Tetragonal Nb2Ru from first principles

This crystal was modelled from Nb2Fe (I4/mcm) by replacing Fe by Ru.

Method
Our DFT code relaxed the cell in r2SCAN, with our DFT code's soft PAW datasets, plane waves to 500 eV, Gaussian smearing of 0.1 eV. A copy was also relaxed with the hybrid HSE06 (our DFT code), PBEsol (our DFT code) and the machine-learned potential MACE-MPA-0.

Computing times, on virtual CPUs of a shared AMD EPYC server
Method | k-points | One run
r2SCAN (our DFT code) | 10×10×10 | 44 s on 1 CPU
r2SCAN (VASP) | 10×10×10 | not given
PBEsol (our DFT code) | 10×10×10 | 28 s on 1 CPU
r2SCAN+SOC (VASP) | 10×10×10 | not given
r2SCAN+rVV10 (our DFT code) | 10×10×10 | 38 s on 2 CPUs
OFR2 (VASP) | 10×10×10 | not given
HSE06 (our DFT code) | 8×8×8 | 30 s on 6 CPUs
HISS (our DFT code) | 8×8×8 | 37 s on 6 CPUs
MACE-MPA-0 | n/a | under 1 s on 1 CPU
One run is the wall time to compute the 6-atom cell from scratch, at fixed geometry with those k-points, plus any analysis of its bands, orbitals and charges, which differs between methods.

HSE06 tends to make a metal's bands too wide and its moments too large, so a GGA is often nearer to measurement. The density of states is a broadened average over interpolated bands, and can be 20% or more from the value at the Fermi level itself.

Structure
The crystal is tetragonal (I4/mcm). Its primitive cell in POSCAR format:
Nb2Ru
1.0
-3.091 3.091 2.7047
3.091 -3.091 2.7047
3.091 3.091 -2.7047
Ru Nb
2 4
Direct
0.25 0.25 0
0.75 0.75 0
0.6599 0.1599 0.8198
0.3401 0.8401 0.1802
0.1599 0.3401 0.5
0.8401 0.6599 0.5

Properties
Property | Method and value
Formation energy (eV/atom) | r2SCAN gives −0.098, HSE06 gives −0.152, PBEsol gives −0.052, MACE-MPA-0 gives −0.099
Volume per atom (Å³) | r2SCAN gives 17.23, HSE06 gives 17.01, PBEsol gives 16.84, MACE-MPA-0 gives 17.18
Bulk modulus (GPa) | HSE06 gives 213, PBEsol gives 215, MACE-MPA-0 gives 210
Density of states at E_F (states/eV per atom) | r2SCAN gives 0.98, HSE06 gives 0.69, PBEsol gives 1.07
Shear modulus (GPa) | PBEsol gives 42, MACE-MPA-0 gives 53
Debye temperature from elasticity (K) | PBEsol gives 279, MACE-MPA-0 gives 313

It has no band gap in r2SCAN, and the states at the Fermi level are mainly Nb d and Ru d. It has none in HSE06 or HISS either.

Stability
At 0 K, r2SCAN finds no imaginary vibration at the zone centre, though the hybrid HISS in our DFT code finds it unstable, with imaginary vibration at the zone centre (down to 60i cm⁻¹).